Trigonal Sn4HfS4Se6 from first principles

Sn4HfS4Se6 was modelled from Sn4GeS4Se6 (P3m1; itself made from SnSe2 by substitution) by replacing Ge by Hf.

How was it computed?
HSE06+D3: hybrid DFT (VASP), gave the structure
r2SCAN+D3(BJ): meta-GGA DFT (VASP), relaxed for itself
PET-OMat-S+D3(BJ): machine-learned potential, relaxed for itself

Computing times, on virtual CPUs of a shared Intel Xeon server
Method | k-points | One run
HSE06+D3 (VASP) | 4×4×1 | 9.6 min on 16 CPUs
r2SCAN+D3(BJ) (VASP) | 7×7×1 | 5 min on 2 CPUs
r2SCAN (VASP) | 7×7×1 | 41 min on 1 CPU
TASK (VASP) | 7×7×1 | 28 min on 1 CPU
B3PW91 (VASP) | 4×4×1 | 5.3 min on 16 CPUs
PET-OMat-S+D3(BJ) | n/a | under 1 s on 1 CPU
One run is the wall time to compute the 15-atom cell from scratch, at fixed geometry with those k-points, plus any analysis of its bands, orbitals and charges, which differs between methods. Semilocal runs correct the energies, forces and stresses of HSE06+D3 (VASP) for a coarse k-mesh, and a single run's time leaves them out.

The formation energy's elemental references include the S8 molecule. HSE06+D3 (VASP): In tests on layered crystals, this functional mostly had a layer's own lattice within 1%, but put the layers 2 to 3% too far apart. The HSE06+D3 k-mesh is coarse, which can put its gap about 0.05 eV off.

Where are the atoms?
Trigonal, P3m1 (No. 156), with a = 3.735 Å, c = 31.230 Å
S 1b (1/3, 2/3, 0.2438), 1b (1/3, 2/3, 0.6510), 1c (2/3, 1/3, 0.9493), 1b (1/3, 2/3, 0.8500)
Hf 1a (0, 0, 0.2004)
Se 1c (2/3, 1/3, 0.1499), 1b (1/3, 2/3, 0.0456), 1c (2/3, 1/3, 0.3482), 1c (2/3, 1/3, 0.5547), 1b (1/3, 2/3, 0.4498), 1c (2/3, 1/3, 0.7538)
Sn 1a (0, 0, 0.9950), 1a (0, 0, 0.3990), 1a (0, 0, 0.6053), 1a (0, 0, 0.8044)

What is known of its stability?
At 0 K, PET-OMat-S+D3(BJ) finds no imaginary vibration in a supercell of 60 atoms.

What does the calculation predict?
Method | Band gap (eV) | Formation energy (eV/atom) | Volume per atom (Å³) | Bulk modulus (GPa)
HSE06+D3 | 1.42 | n/a | 25.16 | n/a
r2SCAN+D3(BJ) | 0.99 | −0.727 | 24.76 | n/a
PET-OMat-S+D3(BJ) | n/a | −0.644 | 24.27 | 33

In HSE06+D3 the gap is indirect; the conduction edge is mainly Sn s and Se p. Rev-vdW-DF2 in the program VASP disagrees on the band gap, giving 0.53 eV. All-electron LDA in the program FLEUR disagrees on the band gap, giving 0.56 eV.